Relaxed structures: MgGa2Ge

In MgGa2Ge, every Mg atom was replaced by Al or Ag. Each began in the structure of MgGa2Ge, and the atoms and the lattice relaxed within its symmetry.

MgGa2Ge (P4/mmm), relaxed in PBEsol+D3(BJ) (VASP):
{"group": "P4/mmm", "cell": {"a": 4.065, "c": 4.153}, "sites": [["Ga", "2e", 0, 0.5, 0.5], ["Ge", "1c", 0.5, 0.5, 0], ["Mg", "1a", 0, 0, 0]]}

MgGa2Ge (P4/mmm), relaxed in OFR2 (VASP) (doubtful: it relaxed to a cell whose proportions differ from the given one's by over 8%):
{"group": "P4/mmm", "cell": {"a": 3.953, "c": 4.545}, "sites": [["Ga", "2e", 0, 0.5, 0.5], ["Ge", "1c", 0.5, 0.5, 0], ["Mg", "1a", 0, 0, 0]]}

MgGa2Ge (P4/mmm), relaxed in r2SCAN (our DFT code) (doubtful: it relaxed to a cell whose proportions differ from the given one's by over 8%):
{"group": "P4/mmm", "cell": {"a": 3.985, "c": 4.561}, "sites": [["Ga", "2e", 0, 0.5, 0.5], ["Ge", "1c", 0.5, 0.5, 0], ["Mg", "1a", 0, 0, 0]]}

MgGa2Ge (P4/mmm), relaxed in HSE06 (our DFT code):
{"group": "P4/mmm", "cell": {"a": 4.089, "c": 4.407}, "sites": [["Ga", "2e", 0, 0.5, 0.5], ["Ge", "1c", 0.5, 0.5, 0], ["Mg", "1a", 0, 0, 0]]}

MgGa2Ge (P4/mmm), relaxed in WC (SIESTA):
{"group": "P4/mmm", "cell": {"a": 4.106, "c": 4.388}, "sites": [["Ga", "2e", 0, 0.5, 0.5], ["Ge", "1c", 0.5, 0.5, 0], ["Mg", "1a", 0, 0, 0]]}

AlGa2Ge (P4/mmm), relaxed in PBEsol+D3(BJ) (VASP):
{"group": "P4/mmm", "cell": {"a": 3.844, "c": 4.539}, "sites": [["Al", "1a", 0, 0, 0], ["Ga", "2e", 0, 0.5, 0.5], ["Ge", "1c", 0.5, 0.5, 0]]}

AlGa2Ge (P4/mmm), relaxed in OFR2 (VASP):
{"group": "P4/mmm", "cell": {"a": 3.852, "c": 4.701}, "sites": [["Al", "1a", 0, 0, 0], ["Ga", "2e", 0, 0.5, 0.5], ["Ge", "1c", 0.5, 0.5, 0]]}

AlGa2Ge (P4/mmm), relaxed in r2SCAN (our DFT code):
{"group": "P4/mmm", "cell": {"a": 3.88, "c": 4.68}, "sites": [["Al", "1a", 0, 0, 0], ["Ga", "2e", 0, 0.5, 0.5], ["Ge", "1c", 0.5, 0.5, 0]]}

AlGa2Ge (P4/mmm), relaxed in HSE06 (our DFT code):
{"group": "P4/mmm", "cell": {"a": 3.911, "c": 4.685}, "sites": [["Al", "1a", 0, 0, 0], ["Ga", "2e", 0, 0.5, 0.5], ["Ge", "1c", 0.5, 0.5, 0]]}

AlGa2Ge (P4/mmm), relaxed in WC (SIESTA):
{"group": "P4/mmm", "cell": {"a": 3.911, "c": 4.685}, "sites": [["Al", "1a", 0, 0, 0], ["Ga", "2e", 0, 0.5, 0.5], ["Ge", "1c", 0.5, 0.5, 0]]}

AgGa2Ge (P4/mmm), unstable to distortion according to a learned potential, relaxed in PBEsol+D3(BJ) (VASP):
{"group": "P4/mmm", "cell": {"a": 4.223, "c": 3.79}, "sites": [["Ag", "1a", 0, 0, 0], ["Ga", "2e", 0, 0.5, 0.5], ["Ge", "1c", 0.5, 0.5, 0]]}

AgGa2Ge (P4/mmm), unstable to distortion according to a learned potential, relaxed in OFR2 (VASP) (doubtful: it relaxed to a cell whose proportions differ from the given one's by over 8%):
{"group": "P4/mmm", "cell": {"a": 4.086, "c": 4.207}, "sites": [["Ag", "1a", 0, 0, 0], ["Ga", "2e", 0, 0.5, 0.5], ["Ge", "1c", 0.5, 0.5, 0]]}

AgGa2Ge (P4/mmm), unstable to distortion according to a learned potential, relaxed in r2SCAN (our DFT code) (doubtful: it relaxed to a cell whose proportions differ from the given one's by over 8%):
{"group": "P4/mmm", "cell": {"a": 4.12, "c": 4.236}, "sites": [["Ag", "1a", 0, 0, 0], ["Ga", "2e", 0, 0.5, 0.5], ["Ge", "1c", 0.5, 0.5, 0]]}

AgGa2Ge (P4/mmm), unstable to distortion according to a learned potential, relaxed in HSE06 (our DFT code):
{"group": "P4/mmm", "cell": {"a": 4.273, "c": 4.022}, "sites": [["Ag", "1a", 0, 0, 0], ["Ga", "2e", 0, 0.5, 0.5], ["Ge", "1c", 0.5, 0.5, 0]]}

AgGa2Ge (P4/mmm), unstable to distortion according to a learned potential, relaxed in WC (SIESTA):
{"group": "P4/mmm", "cell": {"a": 4.312, "c": 3.868}, "sites": [["Ag", "1a", 0, 0, 0], ["Ga", "2e", 0, 0.5, 0.5], ["Ge", "1c", 0.5, 0.5, 0]]}

AgGa2Ge (P4/mmm), held on the lattice of MgGa2Ge, relaxed in PBEsol (our DFT code):
{"group": "P4/mmm", "cell": {"a": 4.124, "c": 4.235}, "sites": [["Ag", "1a", 0, 0, 0], ["Ga", "2e", 0, 0.5, 0.5], ["Ge", "1c", 0.5, 0.5, 0]]}

AgGa2Ge (P4/mmm), held on the lattice of MgGa2Ge, relaxed in PBEsol+D3(BJ) (VASP):
{"group": "P4/mmm", "cell": {"a": 4.064, "c": 4.155}, "sites": [["Ag", "1a", 0, 0, 0], ["Ga", "2e", 0, 0.5, 0.5], ["Ge", "1c", 0.5, 0.5, 0]]}

AgGa2Ge (P4/mmm), held on the lattice of MgGa2Ge, relaxed in OFR2 (VASP) (doubtful: it relaxed to a cell whose proportions differ from the given one's by over 8%):
{"group": "P4/mmm", "cell": {"a": 3.953, "c": 4.545}, "sites": [["Ag", "1a", 0, 0, 0], ["Ga", "2e", 0, 0.5, 0.5], ["Ge", "1c", 0.5, 0.5, 0]]}

AgGa2Ge (P4/mmm), held on the lattice of MgGa2Ge, relaxed in r2SCAN (our DFT code) (doubtful: it relaxed to a cell whose proportions differ from the given one's by over 8%):
{"group": "P4/mmm", "cell": {"a": 3.985, "c": 4.561}, "sites": [["Ag", "1a", 0, 0, 0], ["Ga", "2e", 0, 0.5, 0.5], ["Ge", "1c", 0.5, 0.5, 0]]}

AgGa2Ge (P4/mmm), held on the lattice of MgGa2Ge, relaxed in HSE06 (our DFT code):
{"group": "P4/mmm", "cell": {"a": 4.097, "c": 4.4}, "sites": [["Ag", "1a", 0, 0, 0], ["Ga", "2e", 0, 0.5, 0.5], ["Ge", "1c", 0.5, 0.5, 0]]}

AgGa2Ge (P4/mmm), held on the lattice of MgGa2Ge, relaxed in WC (SIESTA):
{"group": "P4/mmm", "cell": {"a": 4.105, "c": 4.39}, "sites": [["Ag", "1a", 0, 0, 0], ["Ga", "2e", 0, 0.5, 0.5], ["Ge", "1c", 0.5, 0.5, 0]]}
